Relaxed structures: HgZn2S3

One point defect at a time was put into HgZn2S3: Hg-on-S antisite (next to 4 Zn); Zn vacancy (site 1 of 2); Zn vacancy (site 2 of 2). The perfect cell has 36 atoms. Its lattice was held, and the atoms relaxed.

A neutral Hg-on-S antisite (next to 4 Zn) in HgZn2S3 (P63mc), 36-atom cell, spin-polarized, relaxed in PBE (GPAW):
{"group": "P31m", "cell": {"a": 6.85, "c": 19.707}, "sites": [["Hg", "1a", 0, 0, 0.171], ["Hg", "1a", 0, 0, 0.9612], ["Hg", "2b", "1/3", "2/3", 0.1749], ["Hg", "3c", 0, 0.6617, 0.6684], ["S", "1a", 0, 0, 0.3009], ["S", "2b", "1/3", "2/3", 0.3037], ["S", "2b", "1/3", "2/3", 0.9554], ["S", "3c", 0, 0.3303, 0.6129], ["S", "3c", 0, 0.3375, 0.1151], ["S", "3c", 0, 0.6643, 0.7991], ["S", "3c", 0, 0.6671, 0.458], ["Zn", "1a", 0, 0, 0.8202], ["Zn", "2b", "1/3", "2/3", 0.837], ["Zn", "3c", 0, 0.3336, 0.494], ["Zn", "3c", 0, 0.3713, 0.9986], ["Zn", "3c", 0, 0.668, 0.3389]]}

A neutral Zn vacancy (site 1 of 2) in HgZn2S3 (P63mc), 36-atom cell, spin-polarized, relaxed in PBE (GPAW):
{"group": "P31m", "cell": {"a": 6.85, "c": 19.707}, "sites": [["Hg", "1a", 0, 0, 0.1699], ["Hg", "2b", "1/3", "2/3", 0.1698], ["Hg", "3c", 0, 0.6631, 0.6772], ["S", "1a", 0, 0, 0.3], ["S", "1a", 0, 0, 0.9554], ["S", "2b", "1/3", "2/3", 0.2999], ["S", "2b", "1/3", "2/3", 0.9571], ["S", "3c", 0, 0.3299, 0.6145], ["S", "3c", 0, 0.3333, 0.1128], ["S", "3c", 0, 0.659, 0.8016], ["S", "3c", 0, 0.6663, 0.4573], ["Zn", "2b", "1/3", "2/3", 0.8356], ["Zn", "3c", 0, 0.3254, 0.9902], ["Zn", "3c", 0, 0.3331, 0.4958], ["Zn", "3c", 0, 0.6666, 0.3379]]}

A neutral Zn vacancy (site 2 of 2) in HgZn2S3 (P63mc), 36-atom cell, spin-polarized, relaxed in PBE (GPAW):
{"group": "P31m", "cell": {"a": 6.85, "c": 19.707}, "sites": [["Hg", "3c", 0, 0.3149, 0.6677], ["Hg", "3c", 0, 0.6671, 0.1739], ["S", "1a", 0, 0, 0.1137], ["S", "1a", 0, 0, 0.6027], ["S", "2b", "1/3", "2/3", 0.114], ["S", "2b", "1/3", "2/3", 0.615], ["S", "3c", 0, 0.333, 0.7989], ["S", "3c", 0, 0.3421, 0.4595], ["S", "3c", 0, 0.6664, 0.9566], ["S", "3c", 0, 0.6683, 0.3017], ["Zn", "1a", 0, 0, 0.9941], ["Zn", "2b", "1/3", "2/3", 0.4925], ["Zn", "2b", "1/3", "2/3", 0.9945], ["Zn", "3c", 0, 0.3343, 0.3428], ["Zn", "3c", 0, 0.6668, 0.8364]]}
